Relaxed structures: ScS

In ScS, one Sc atom in 16 was replaced by Co, Ni or Re. All runs used one cell of 32 atoms, in which the atoms and the lattice relaxed.

Co substituting for Sc in ScS (Fm-3m), 1 in 16, relaxed in r2SCAN (VASP):
{"group": "R3m", "cell": {"a": 14.716, "c": 9.124}, "sites": [["Co", "3a", 0, 0, 0.1478], ["S", "3a", 0, 0, 0.5073], ["S", "9b", 0.0841, 0.1681, 0.157], ["S", "9b", 0.1679, 0.3357, 0.8294], ["S", "9b", 0.1688, 0.0844, 0.8268], ["S", "18c", 0.0842, 0.4171, 0.162], ["Sc", "9b", 0.0033, 0.5016, 0.9939], ["Sc", "9b", 0.0836, 0.1672, 0.6663], ["Sc", "9b", 0.1623, 0.0812, 0.3293], ["Sc", "18c", 0.0003, 0.2499, 0.994]]}

Co substituting for Sc in ScS (Fm-3m), 1 in 16, relaxed in PBEsol (VASP):
{"group": "R3m", "cell": {"a": 14.529, "c": 9.002}, "sites": [["Co", "3a", 0, 0, 0.1399], ["S", "3a", 0, 0, 0.5046], ["S", "9b", 0.0841, 0.1681, 0.1579], ["S", "9b", 0.1667, 0.0833, 0.8284], ["S", "9b", 0.1677, 0.3354, 0.8291], ["S", "18c", 0.0842, 0.4169, 0.1623], ["Sc", "9b", 0.0025, 0.5013, 0.9953], ["Sc", "9b", 0.0837, 0.1674, 0.6652], ["Sc", "9b", 0.1639, 0.0819, 0.3295], ["Sc", "18c", 0.0003, 0.2502, 0.9942]]}

Ni substituting for Sc in ScS (Fm-3m), 1 in 16, relaxed in r2SCAN (VASP):
{"group": "R3m", "cell": {"a": 14.74, "c": 9.094}, "sites": [["Ni", "3a", 0, 0, 0.8503], ["S", "3a", 0, 0, 0.4954], ["S", "9b", 0.0014, 0.5007, 0.5026], ["S", "9b", 0.0839, 0.1679, 0.1697], ["S", "9b", 0.169, 0.0845, 0.8403], ["S", "18c", 0.0006, 0.2498, 0.5019], ["Sc", "9b", 0.0833, 0.1666, 0.6662], ["Sc", "9b", 0.167, 0.0835, 0.3334], ["Sc", "9b", 0.1676, 0.3352, 0.335], ["Sc", "18c", 0, 0.2512, 0.0043]]}

Ni substituting for Sc in ScS (Fm-3m), 1 in 16, relaxed in PBEsol (VASP):
{"group": "R3m", "cell": {"a": 14.559, "c": 8.972}, "sites": [["Ni", "3a", 0, 0, 0.8554], ["S", "3a", 0, 0, 0.4969], ["S", "9b", 0.0013, 0.5007, 0.5028], ["S", "9b", 0.0829, 0.1658, 0.1676], ["S", "9b", 0.1695, 0.0847, 0.8403], ["S", "18c", 0.0007, 0.2498, 0.5019], ["Sc", "9b", 0.0836, 0.1672, 0.6664], ["Sc", "9b", 0.1672, 0.3343, 0.3337], ["Sc", "9b", 0.1672, 0.0836, 0.334], ["Sc", "18c", 0.0001, 0.2518, 0.0045]]}

Re substituting for Sc in ScS (Fm-3m), 1 in 16, relaxed in r2SCAN (VASP):
32
Lattice="5.176 -5.2491 -5.2491 5.2308 5.2439 -5.1891 5.2856 5.3038 5.3038" pbc="T T T"
S 7.794 -0.029 -5.237
Sc 10.417 0.015 -5.197
Sc 7.788 2.632 -5.211
S 10.423 2.626 -5.211
Sc 13.053 2.657 -5.156
Re 5.715 -4.596 -4.596
Sc 5.233 -2.705 -2.705
Sc 7.759 5.31 -2.654
S 5.192 -0.021 -2.618
Sc 7.822 0.034 -2.588
Sc 5.209 2.638 -2.64
Sc 10.44 2.605 -2.551
S 7.822 2.654 -2.588
S 10.443 5.268 -2.569
Sc 13.126 5.291 -2.615
S 13.052 2.657 -2.536
S 5.181 5.17 -2.45
S 2.638 -0.063 -0.063
Sc 5.181 0.007 0.006
S 7.785 -0.015 -0.015
S 5.213 2.621 0.023
Sc 7.895 2.575 0.047
S 10.412 2.795 -0.019
S 7.849 5.256 0.031
Sc 2.528 2.536 0.066
Sc 10.472 5.296 0.074
S 10.463 7.887 0.056
S 5.232 5.245 2.642
S 2.69 2.694 2.694
Sc 5.269 2.667 2.667
S 7.878 2.659 2.658
Sc 7.843 5.283 2.691

Re substituting for Sc in ScS (Fm-3m), 1 in 16, relaxed in PBEsol (VASP):
32
Lattice="5.096 -5.1776 -5.1776 5.1525 5.1642 -5.1077 5.209 5.2341 5.2341" pbc="T T T"
S 7.689 -0.031 -5.167
Sc 5.122 0.012 -5.135
Sc 10.274 0.03 -5.096
Sc 7.676 2.597 -5.126
S 10.26 2.601 -5.129
Sc 12.837 2.599 -5.086
Re 5.534 -4.615 -4.616
Sc 5.132 -2.656 -2.656
S 5.107 -0.021 -2.563
Sc 7.685 0.022 -2.566
Sc 5.136 2.609 -2.596
Sc 7.652 5.205 -2.601
Sc 12.928 5.213 -2.561
S 7.708 2.605 -2.544
Sc 10.288 2.569 -2.499
S 12.861 2.62 -2.503
S 10.289 5.181 -2.509
S 5.123 5.124 -2.41
S 2.587 -0.041 -0.041
Sc 5.138 0.025 0.025
S 7.744 -0.021 -0.021
Sc 2.5 2.507 0.04
Sc 7.776 2.547 0.048
S 5.136 2.6 0.016
S 10.275 2.755 0.016
S 7.745 5.175 0.039
S 10.299 7.822 0.052
S 2.624 2.632 2.631
Sc 5.182 2.609 2.609
S 7.753 2.626 2.625
S 5.147 5.16 2.657
Sc 7.732 5.216 2.667
